Relaxed structures: Ga6N5P

One point defect at a time was put into Ga6N5P: N vacancy (site 1 of 5); Ga vacancy (site 6 of 6); Li interstitial. The perfect cell has 36 atoms. Its lattice was held, and the atoms relaxed.

A neutral N vacancy (site 1 of 5) in Ga6N5P (P3m1), 36-atom cell, relaxed in r2SCAN (VASP):
{"group": "P31m", "cell": {"a": 5.689, "c": 16.293}, "sites": [["Ga", "1a", 0, 0, 0.1824], ["Ga", "1a", 0, 0, 0.4855], ["Ga", "1a", 0, 0, 0.8572], ["Ga", "2b", "1/3", "2/3", 0.1723], ["Ga", "2b", "1/3", "2/3", 0.4837], ["Ga", "2b", "1/3", "2/3", 0.8586], ["Ga", "3c", 0, 0.6661, 0.6425], ["Ga", "3c", 0, 0.6695, 0.016], ["Ga", "3c", 0, 0.67, 0.3261], ["N", "1a", 0, 0, 0.6065], ["N", "1a", 0, 0, 0.9765], ["N", "2b", "1/3", "2/3", 0.2919], ["N", "2b", "1/3", "2/3", 0.6052], ["N", "2b", "1/3", "2/3", 0.9783], ["N", "3c", 0, 0.6689, 0.4478], ["N", "3c", 0, 0.6694, 0.136], ["P", "3c", 0, 0.6655, 0.7882]]}

A neutral N vacancy (site 1 of 5) in Ga6N5P (P3m1), 36-atom cell, relaxed in PBEsol (VASP):
{"group": "P31m", "cell": {"a": 5.669, "c": 16.288}, "sites": [["Ga", "1a", 0, 0, 0.1829], ["Ga", "1a", 0, 0, 0.4852], ["Ga", "1a", 0, 0, 0.858], ["Ga", "2b", "1/3", "2/3", 0.1729], ["Ga", "2b", "1/3", "2/3", 0.483], ["Ga", "2b", "1/3", "2/3", 0.8599], ["Ga", "3c", 0, 0.6659, 0.6415], ["Ga", "3c", 0, 0.6697, 0.0166], ["Ga", "3c", 0, 0.6717, 0.3259], ["N", "1a", 0, 0, 0.6063], ["N", "1a", 0, 0, 0.9767], ["N", "2b", "1/3", "2/3", 0.2921], ["N", "2b", "1/3", "2/3", 0.6047], ["N", "2b", "1/3", "2/3", 0.9788], ["N", "3c", 0, 0.669, 0.4477], ["N", "3c", 0, 0.6695, 0.1363], ["P", "3c", 0, 0.6649, 0.7874]]}

A neutral Ga vacancy (site 6 of 6) in Ga6N5P (P3m1), 36-atom cell, relaxed in r2SCAN (VASP):
{"group": "P31m", "cell": {"a": 5.689, "c": 16.293}, "sites": [["Ga", "1a", 0, 0, 0.3232], ["Ga", "1a", 0, 0, 0.6389], ["Ga", "2b", "1/3", "2/3", 0.0185], ["Ga", "2b", "1/3", "2/3", 0.3277], ["Ga", "2b", "1/3", "2/3", 0.6373], ["Ga", "3c", 0, 0.3306, 0.1711], ["Ga", "3c", 0, 0.3312, 0.4817], ["Ga", "3c", 0, 0.3371, 0.8656], ["N", "1a", 0, 0, 0.1513], ["N", "1a", 0, 0, 0.4475], ["N", "2b", "1/3", "2/3", 0.1374], ["N", "2b", "1/3", "2/3", 0.4502], ["N", "3c", 0, 0.3318, 0.6046], ["N", "3c", 0, 0.3377, 0.2944], ["N", "3c", 0, 0.3852, 0.9749], ["P", "1a", 0, 0, 0.7889], ["P", "2b", "1/3", "2/3", 0.7836]]}

A neutral Ga vacancy (site 6 of 6) in Ga6N5P (P3m1), 36-atom cell, relaxed in PBEsol (VASP):
{"group": "P31m", "cell": {"a": 5.669, "c": 16.288}, "sites": [["Ga", "1a", 0, 0, 0.323], ["Ga", "1a", 0, 0, 0.6383], ["Ga", "2b", "1/3", "2/3", 0.0187], ["Ga", "2b", "1/3", "2/3", 0.3277], ["Ga", "2b", "1/3", "2/3", 0.6369], ["Ga", "3c", 0, 0.3309, 0.1712], ["Ga", "3c", 0, 0.3314, 0.4815], ["Ga", "3c", 0, 0.3366, 0.8665], ["N", "1a", 0, 0, 0.1518], ["N", "1a", 0, 0, 0.4473], ["N", "2b", "1/3", "2/3", 0.1374], ["N", "2b", "1/3", "2/3", 0.45], ["N", "3c", 0, 0.3319, 0.6043], ["N", "3c", 0, 0.3379, 0.2943], ["N", "3c", 0, 0.3837, 0.9755], ["P", "1a", 0, 0, 0.788], ["P", "2b", "1/3", "2/3", 0.7831]]}

A neutral Li interstitial in Ga6N5P (P3m1), 36-atom cell, relaxed in r2SCAN (VASP):
{"group": "P31m", "cell": {"a": 5.689, "c": 16.293}, "sites": [["Ga", "1a", 0, 0, 0.174], ["Ga", "1a", 0, 0, 0.4875], ["Ga", "1a", 0, 0, 0.8643], ["Ga", "2b", "1/3", "2/3", 0.1746], ["Ga", "2b", "1/3", "2/3", 0.4842], ["Ga", "2b", "1/3", "2/3", 0.8621], ["Ga", "3c", 0, 0.6508, 0.6421], ["Ga", "3c", 0, 0.6654, 0.0183], ["Ga", "3c", 0, 0.6677, 0.33], ["Li", "1a", 0, 0, 0.7247], ["N", "1a", 0, 0, 0.294], ["N", "1a", 0, 0, 0.6093], ["N", "1a", 0, 0, 0.9821], ["N", "2b", "1/3", "2/3", 0.2947], ["N", "2b", "1/3", "2/3", 0.605], ["N", "2b", "1/3", "2/3", 0.9812], ["N", "3c", 0, 0.6663, 0.138], ["N", "3c", 0, 0.6681, 0.4506], ["P", "3c", 0, 0.6595, 0.7914]]}

A neutral Li interstitial in Ga6N5P (P3m1), 36-atom cell, relaxed in PBEsol (VASP):
{"group": "P31m", "cell": {"a": 5.669, "c": 16.288}, "sites": [["Ga", "1a", 0, 0, 0.1743], ["Ga", "1a", 0, 0, 0.4873], ["Ga", "1a", 0, 0, 0.8644], ["Ga", "2b", "1/3", "2/3", 0.1747], ["Ga", "2b", "1/3", "2/3", 0.4839], ["Ga", "2b", "1/3", "2/3", 0.8635], ["Ga", "3c", 0, 0.6506, 0.6418], ["Ga", "3c", 0, 0.6659, 0.0189], ["Ga", "3c", 0, 0.6677, 0.3299], ["Li", "1a", 0, 0, 0.7247], ["N", "1a", 0, 0, 0.294], ["N", "1a", 0, 0, 0.609], ["N", "1a", 0, 0, 0.9822], ["N", "2b", "1/3", "2/3", 0.2946], ["N", "2b", "1/3", "2/3", 0.6045], ["N", "2b", "1/3", "2/3", 0.982], ["N", "3c", 0, 0.6665, 0.1383], ["N", "3c", 0, 0.6681, 0.4503], ["P", "3c", 0, 0.6572, 0.7905]]}
